Computed properties of InCrO3 (Pna21)

The starting structure is that of In2O3 (Pbcn), with half of the In replaced by Cr in one ordered arrangement.

How was it computed?
We optimised the atoms and lattice with plane-wave PBE in VASP, keeping the symmetry. We then ran the hybrid HSE03 (VASP) on the result. For comparison we relaxed it with the machine-learned potential MACE-MPA-0.

Computing times, on virtual CPUs of a shared server
Method | k-points | One run
PBE (VASP) | 4×4×3 | 3.6 min on 8 CPUs
r2SCAN+rVV10 (VASP) | 4×4×3 | 4.5 min on 12 CPUs
HSE03 (VASP) | 2×2×2 | 13 min on 16 CPUs
MACE-MPA-0 | n/a | under 1 s on 1 CPU
One run is the wall time to compute the 20-atom cell from scratch, at fixed geometry with those k-points, plus any analysis of its bands, orbitals and charges, which differs between methods.

Bulk InCrO3 was computed with parallel spins. At its relaxed geometry under PBE, one antiparallel start ends within 15 meV per magnetic atom, so the true order is left open.

Where are the atoms?
data_InCrO3
_symmetry_space_group_name_H-M 'Pna21'
_symmetry_Int_Tables_number 33
_cell_length_a 5.415
_cell_length_b 5.287
_cell_length_c 7.619
_cell_angle_alpha 90
_cell_angle_beta 90
_cell_angle_gamma 90
loop_
_atom_site_label
_atom_site_fract_x
_atom_site_fract_y
_atom_site_fract_z
O1 0.1604 0.3261 0.1523
O2 0.0621 0.8836 0.3489
O3 0.2211 0.2982 0.5285
Cr1 0.4882 0.4995 0.1034
In1 0.4514 0.0101 0.3669

What is known of its stability?
At 0 K, MACE-MPA-0 finds no imaginary vibration in a supercell of 80 atoms.

What does the calculation predict?
Property | Method and value
Band gap (eV) | PBE gives 0.50, HSE03 gives 2.67
Formation energy (eV/atom) | PBE gives −1.718
Spin moment per atom (μB) | PBE gives 0.60, HSE03 gives 0.60
Volume per atom (Å³) | PBE gives 10.91, MACE-MPA-0 gives 11.12

In PBE the valence edge is mainly Cr d and O p; the conduction edge is mainly In s, O p and O s.

What has been measured?
A sample of this composition has been made, with a cell that fits Pnma (Ding et al., 2018).